Relaxed structures: TiTa2Co9

The amount of Ni in TiTa2Co9 was varied, by putting it in place of one Co atom (site 4 of 4) in cells of 24 and 12 atoms. In each cell the atoms and the lattice relaxed.

TiTa2Co9 (P4/mmm), relaxed in r2SCAN (VASP):
{"group": "P4/mmm", "cell": {"a": 3.585, "c": 10.735}, "sites": [["Co", "1d", 0.5, 0.5, 0.5], ["Co", "2f", 0, 0.5, 0], ["Co", "2h", 0.5, 0.5, 0.1675], ["Co", "4i", 0, 0.5, 0.3366], ["Ta", "2g", 0, 0, 0.1696], ["Ti", "1b", 0, 0, 0.5]]}

Ni substituting for Co (site 4 of 4) in TiTa2Co9 (P4/mmm), 5.56% Ni, relaxed in PBEsol (VASP):
{"group": "I4/mmm", "cell": {"a": 5.056, "c": 21.322}, "sites": [["Co", "2a", 0, 0, 0], ["Co", "4e", 0, 0, 0.1659], ["Co", "4e", 0, 0, 0.3341], ["Co", "8f", 0.25, 0.25, 0.25], ["Co", "16m", 0.2499, 0.2499, 0.4185], ["Ni", "2b", 0, 0, 0.5], ["Ta", "8g", 0, 0.5, 0.1652], ["Ti", "4c", 0, 0.5, 0]]}

Ni substituting for Co (site 4 of 4) in TiTa2Co9 (P4/mmm), 11.1% Ni, relaxed in PBEsol (VASP):
{"group": "P4/mmm", "cell": {"a": 3.584, "c": 10.62}, "sites": [["Co", "2f", 0, 0.5, 0], ["Co", "2h", 0.5, 0.5, 0.1687], ["Co", "4i", 0, 0.5, 0.3369], ["Ni", "1d", 0.5, 0.5, 0.5], ["Ta", "2g", 0, 0, 0.1696], ["Ti", "1b", 0, 0, 0.5]]}

Ni substituting for Co (site 4 of 4) in TiTa2Co9 (P4/mmm), 11.1% Ni, relaxed in r2SCAN (VASP):
{"group": "P4/mmm", "cell": {"a": 3.601, "c": 10.662}, "sites": [["Co", "2f", 0, 0.5, 0], ["Co", "2h", 0.5, 0.5, 0.1687], ["Co", "4i", 0, 0.5, 0.3367], ["Ni", "1d", 0.5, 0.5, 0.5], ["Ta", "2g", 0, 0, 0.1696], ["Ti", "1b", 0, 0, 0.5]]}
